Relaxed structures: ZrTiC2

The amount of W in ZrTiC2 was varied, by putting it in place of one Ti atom in cells of 28 and 16 atoms. In each cell the atoms and the lattice relaxed.

W substituting for Ti in ZrTiC2 (R-3m), 14.3% W, relaxed in r2SCAN (VASP):
{"group": "R-3", "cell": {"a": 8.477, "c": 15.667}, "sites": [["C", "6c", 0, 0, 0.2447], ["C", "18f", 0.0467, 0.2351, 0.4225], ["C", "18f", 0.0477, 0.2382, 0.9114], ["Ti", "18f", 0.0473, 0.2371, 0.1665], ["W", "3b", 0, 0, 0.5], ["Zr", "3a", 0, 0, 0], ["Zr", "18f", 0.0466, 0.2388, 0.6676]]}

W substituting for Ti in ZrTiC2 (R-3m), 14.3% W, relaxed in PBEsol (VASP):
{"group": "R-3", "cell": {"a": 8.407, "c": 15.534}, "sites": [["C", "6c", 0, 0, 0.2445], ["C", "18f", 0.047, 0.2358, 0.4226], ["C", "18f", 0.0475, 0.2381, 0.9111], ["Ti", "18f", 0.0475, 0.2373, 0.1665], ["W", "3b", 0, 0, 0.5], ["Zr", "3a", 0, 0, 0], ["Zr", "18f", 0.0467, 0.2387, 0.6675]]}

W substituting for Ti in ZrTiC2 (R-3m), 25% W, relaxed in r2SCAN (VASP):
{"group": "R-3m", "cell": {"a": 6.399, "c": 15.666}, "sites": [["C", "6c", 0, 0, 0.2446], ["C", "18h", 0.0031, 0.5015, 0.2441], ["Ti", "9d", 0, 0.5, 0.5], ["W", "3b", 0, 0, 0.5], ["Zr", "3a", 0, 0, 0], ["Zr", "9e", 0, 0.5, 0]]}

W substituting for Ti in ZrTiC2 (R-3m), 25% W, relaxed in PBEsol (VASP):
{"group": "R-3m", "cell": {"a": 6.348, "c": 15.545}, "sites": [["C", "6c", 0, 0, 0.2443], ["C", "18h", 0.0024, 0.5012, 0.244], ["Ti", "9d", 0, 0.5, 0.5], ["W", "3b", 0, 0, 0.5], ["Zr", "3a", 0, 0, 0], ["Zr", "9e", 0, 0.5, 0]]}
